Relaxed structures: Si4CGe3

Films of Si4CGe3 with (11-20) faces were cut to different thicknesses. Each has the bulk's composition, and bare surfaces. Indices refer to the conventional cell of the ordered crystal (P3m1). The in-plane lattice was held at the bulk's, and all atoms relaxed.

The (11-20) surface of Si4CGe3 (P3m1), 3.7 Å film, relaxed in r2SCAN:
16
Lattice="12.3896 0 0 0 6.4259 0 0 0 14.8475" pbc="T T F"
Ge 9.849 1.098 6.116
Si 6.511 5.504 6.215
Ge 0.68 5.558 6.172
Ge 8.693 5.663 7.114
Si 11.976 0.949 7.171
Si 2.794 5.511 7.213
C 3.622 0.696 7.406
Si 5.433 0.723 7.363
C 3.622 3.909 7.442
Si 5.433 3.936 7.485
Si 2.794 2.298 7.634
Ge 8.693 2.45 7.734
Si 11.976 4.162 7.677
Si 6.511 2.291 8.632
Ge 0.68 2.345 8.676
Ge 9.849 4.311 8.731

The (11-20) surface of Si4CGe3 (P3m1), 3.7 Å film, relaxed in PBEsol:
16
Lattice="12.3836 0 0 0 6.4001 0 0 0 14.8475" pbc="T T F"
Ge 9.858 1.073 6.09
Ge 0.677 5.56 6.13
Si 6.515 5.485 6.194
Ge 8.684 5.639 7.145
Si 11.967 0.954 7.2
Si 2.781 5.483 7.208
C 3.619 0.687 7.409
Si 5.434 0.72 7.368
C 3.619 3.887 7.438
Si 5.434 3.921 7.48
Si 2.781 2.283 7.64
Si 11.967 4.154 7.648
Ge 8.684 2.439 7.702
Si 6.515 2.285 8.654
Ge 0.677 2.36 8.718
Ge 9.858 4.273 8.757

The (11-20) surface of Si4CGe3 (P3m1), 5.5 Å film, relaxed in r2SCAN:
24
Lattice="12.3896 0 0 0 6.4259 0 0 0 16.6949" pbc="T T F"
Ge 9.82 1.309 6.029
Ge 0.629 5.166 6.017
Si 6.335 5.183 6.156
Ge 8.575 5.753 6.833
Si 5.516 0.722 6.998
Si 11.935 0.685 7.025
Si 2.707 5.587 7.165
C 3.708 0.8 7.497
Ge 8.917 1.882 8.347
Si 6.576 2.322 8.347
Ge 0.619 2.402 8.347
Si 2.987 2.364 8.347
Ge 9.809 4.236 8.347
C 3.624 4.251 8.347
Si 5.524 4.492 8.347
Si 12.17 4.751 8.347
C 3.708 0.8 9.198
Si 2.707 5.587 9.53
Si 5.516 0.722 9.697
Si 11.935 0.685 9.67
Ge 8.575 5.753 9.862
Si 6.335 5.183 10.539
Ge 9.82 1.309 10.666
Ge 0.629 5.166 10.678

The (11-20) surface of Si4CGe3 (P3m1), 5.5 Å film, relaxed in PBEsol:
24
Lattice="12.3836 0 0 0 6.4001 0 0 0 16.6949" pbc="T T F"
Ge 9.807 1.319 6.018
Ge 0.623 5.12 6.005
Si 6.327 5.135 6.141
Ge 8.556 5.736 6.882
Si 5.522 0.711 7.004
Si 11.915 0.679 7.029
Si 2.71 5.566 7.146
C 3.707 0.795 7.516
Ge 8.914 1.846 8.347
Si 6.571 2.337 8.347
Ge 0.618 2.397 8.347
Si 2.989 2.372 8.347
C 3.61 4.25 8.347
Ge 9.847 4.194 8.347
Si 5.511 4.519 8.347
Si 12.21 4.765 8.347
C 3.707 0.795 9.179
Si 2.71 5.566 9.549
Si 5.522 0.711 9.691
Si 11.915 0.679 9.666
Ge 8.556 5.736 9.813
Si 6.327 5.135 10.554
Ge 9.807 1.319 10.677
Ge 0.623 5.12 10.69

The (11-20) surface of Si4CGe3 (P3m1), 7.4 Å film, relaxed in r2SCAN:
32
Lattice="12.3896 0 0 0 6.4259 0 0 0 18.5424" pbc="T T F"
Ge 9.88 1.253 5.969
Ge 0.771 5.154 5.966
Si 6.306 5.283 6.127
Ge 8.564 5.783 6.658
Si 12.054 0.633 6.812
Si 5.366 0.765 6.98
Si 2.777 5.593 7.225
C 3.606 0.798 7.305
Si 12.103 4.459 8.119
Ge 8.838 2.031 8.187
Ge 9.693 4.319 8.226
Si 5.527 4.438 8.232
C 3.591 4.296 8.346
Ge 0.577 2.202 8.369
Si 6.44 2.269 8.361
Si 3.023 2.132 8.484
Si 3.023 5.345 10.059
C 3.591 1.083 10.197
Ge 0.577 5.415 10.173
Si 6.44 5.482 10.182
Ge 9.693 1.106 10.316
Si 5.527 1.225 10.31
Si 12.103 1.246 10.423
Ge 8.838 5.244 10.355
C 3.606 4.011 11.238
Si 2.777 2.38 11.318
Si 5.366 3.978 11.562
Si 12.054 3.846 11.731
Ge 8.564 2.57 11.885
Si 6.306 2.07 12.415
Ge 0.771 1.941 12.576
Ge 9.88 4.466 12.574

The (11-20) surface of Si4CGe3 (P3m1), 7.4 Å film, relaxed in PBEsol:
32
Lattice="12.3836 0 0 0 6.4001 0 0 0 18.5424" pbc="T T F"
Ge 0.781 5.118 5.911
Ge 9.917 1.247 5.981
Si 6.28 5.258 6.084
Ge 8.533 5.793 6.677
Si 12.069 0.585 6.876
Si 5.359 0.738 7.03
Si 2.75 5.565 7.236
C 3.588 0.792 7.339
Si 12.094 4.479 8.089
Ge 8.829 1.978 8.205
Ge 9.684 4.282 8.199
Si 5.518 4.45 8.213
C 3.589 4.262 8.345
Ge 0.595 2.216 8.398
Si 6.434 2.279 8.38
Si 3.048 2.158 8.513
Si 3.048 5.358 10.03
Ge 0.595 5.416 10.144
C 3.589 1.062 10.197
Si 6.434 5.479 10.162
Ge 9.684 1.082 10.344
Si 5.518 1.25 10.329
Ge 8.829 5.178 10.337
Si 12.094 1.279 10.453
C 3.588 3.992 11.203
Si 2.75 2.365 11.306
Si 5.359 3.938 11.513
Si 12.069 3.785 11.667
Ge 8.533 2.593 11.865
Si 6.28 2.058 12.459
Ge 0.781 1.918 12.632
Ge 9.917 4.447 12.561

The (11-20) surface of Si4CGe3 (P3m1), 9.2 Å film, relaxed in r2SCAN:
40
Lattice="12.3896 0 0 0 6.4259 0 0 0 20.3899" pbc="T T F"
Ge 9.873 1.222 5.914
Ge 0.847 5.114 6.025
Si 6.238 5.261 6.144
Ge 8.526 5.755 6.6
Si 12.067 0.606 6.759
Si 5.339 0.763 6.982
C 3.605 0.801 7.383
Si 2.768 5.616 7.373
Ge 8.839 2.025 8.108
Ge 9.691 4.296 8.137
Si 12.103 4.418 8.124
Ge 0.613 2.199 8.246
Si 6.457 2.288 8.289
Si 5.504 4.43 8.285
C 3.563 4.255 8.527
Si 3.024 2.159 8.558
Ge 9.703 1.096 10.195
Si 12.099 1.147 10.195
Si 5.527 1.233 10.195
C 3.615 1.42 10.195
Si 3.002 5.104 10.195
Ge 0.547 5.34 10.195
Ge 8.797 5.295 10.195
Si 6.388 5.468 10.195
Si 3.024 2.159 11.832
C 3.563 4.255 11.863
Ge 0.613 2.199 12.144
Si 6.457 2.288 12.101
Si 5.504 4.43 12.104
Ge 8.839 2.025 12.282
Ge 9.691 4.296 12.253
Si 12.103 4.418 12.266
C 3.605 0.801 13.007
Si 2.768 5.616 13.017
Si 5.339 0.763 13.408
Si 12.067 0.606 13.63
Ge 8.526 5.755 13.79
Si 6.238 5.261 14.246
Ge 0.847 5.114 14.365
Ge 9.873 1.222 14.476

The (11-20) surface of Si4CGe3 (P3m1), 9.2 Å film, relaxed in PBEsol:
40
Lattice="12.3836 0 0 0 6.4001 0 0 0 20.3899" pbc="T T F"
Ge 9.895 1.217 5.916
Ge 0.848 5.061 5.993
Si 6.224 5.219 6.118
Ge 8.504 5.759 6.631
Si 12.067 0.56 6.816
Si 5.338 0.727 7.024
C 3.588 0.786 7.401
Si 2.737 5.576 7.389
Ge 8.822 1.985 8.107
Ge 9.689 4.265 8.128
Si 12.1 4.448 8.129
Ge 0.624 2.215 8.241
Si 6.443 2.298 8.29
Si 5.488 4.442 8.28
C 3.561 4.237 8.545
Si 3.033 2.163 8.572
Ge 9.699 1.08 10.195
Si 5.526 1.23 10.195
Si 12.09 1.181 10.195
C 3.596 1.326 10.195
Si 3.056 5.214 10.195
Ge 8.798 5.245 10.195
Ge 0.586 5.364 10.195
Si 6.394 5.449 10.195
Si 3.033 2.163 11.818
C 3.561 4.237 11.845
Ge 0.624 2.215 12.149
Si 6.443 2.298 12.1
Si 5.488 4.442 12.11
Ge 8.822 1.985 12.283
Ge 9.689 4.265 12.261
Si 12.1 4.448 12.261
C 3.588 0.786 12.989
Si 2.737 5.576 13.001
Si 5.338 0.727 13.366
Si 12.067 0.56 13.574
Ge 8.504 5.759 13.759
Si 6.224 5.219 14.272
Ge 0.848 5.061 14.397
Ge 9.895 1.217 14.474
